YV2Fe10 (Immm)

The starting structure is Materials Project mp-1216170.

VASP relaxed the atoms and the lattice in PBE, with PBE PAW potentials (V_pv, Fe_pv, Y_sv), a 520 eV cutoff, Gaussian smearing of 0.1 eV and 6×6×6 k-points along the computed cell's own vectors. The spins are collinear and spin–orbit coupling is left out, so no moment has an orbital part. An atom's moment is the part within a sphere round it, so the atoms' moments needn't add up to the cell's. In a test, such moments on V to Ni lay typically 0.2 to 0.4 μB from measured ordered moments. In a test, a search of spin orders like the one below ended with antiparallel spins for three in four known antiferromagnets, and with parallel ones for seven in eight ferromagnets.

Computing times, on virtual CPUs of a shared Intel Xeon server
Method | k-points | Work | Runs | Total CPU time
PBE (VASP) | 6×6×6 | 1 cell of 13 atoms, relaxed | 6 | 52 h
A total includes any relaxation, mostly from another method's geometry, and further runs for band edges, spin states, other properties or references, whose cells and meshes can differ.

The PBE formation energy is against the pure elements, each relaxed by the same method, and has no fitted corrections. In a test on known compounds, such values lay typically 0.05 eV per atom from measured enthalpies, and over 0.18 in one case of ten. It doesn't show whether the crystal is stable against other compounds.

Net spin moment of the 13-atom cell: PBE gives 16.64 μB
Formation energy: PBE gives −0.074 eV/atom
Volume: PBE gives 12.88 Å³ per atom

In PBE the state given has antiparallel spins that don't cancel, and no gap or one of under 0.1 eV. Its spins started with sizes of 2.5 μB on V and 3 μB on Fe. The crystal was first relaxed from a start with parallel spins, and two other patterns of signs were then tried at that geometry. The first state is the one given. The nearest other had antiparallel spins that cancel, and lay 94 meV per atom of Fe or V above it. An order that wasn't tried may lie lower. The relaxation kept the symmetry of the atoms and their starting spins. Any distortions of under 0.02 Å were then averaged out.

The crystal is orthorhombic (Immm). Its 13-atom cell in fractional coordinates:
a, b, c = 6.424, 6.424, 6.424 Å; α, β, γ = 137.31°, 98.08°, 97.15°
V 0.6407 0.6407 0
V 0.3593 0.3593 0
Fe 0.226 0.5 0.726
Fe 0.774 0.5 0.274
Fe 0.2289 0.7289 0.5
Fe 0.7711 0.2711 0.5
Fe 0 0 0.5
Fe 0 0.5 0
Fe 0.5 0.5 0.5
Fe 0.5 0 0
Fe 0.6408 0 0.6408
Fe 0.3592 0 0.3592
Y 0 0 0

Spin moments in μB, in the same order of atoms:
PBE: −1.02 −1.02 2.06 2.06 2.00 2.00 1.70 1.70 1.70 1.70 2.38 2.38 −0.31

The measured saturation moment per atom is 1.223 μB at 4 K (Chuang et al., 1995; on samples of about this composition whose sites are disordered; it includes the orbital moment), while PBE gives 1.28 μB.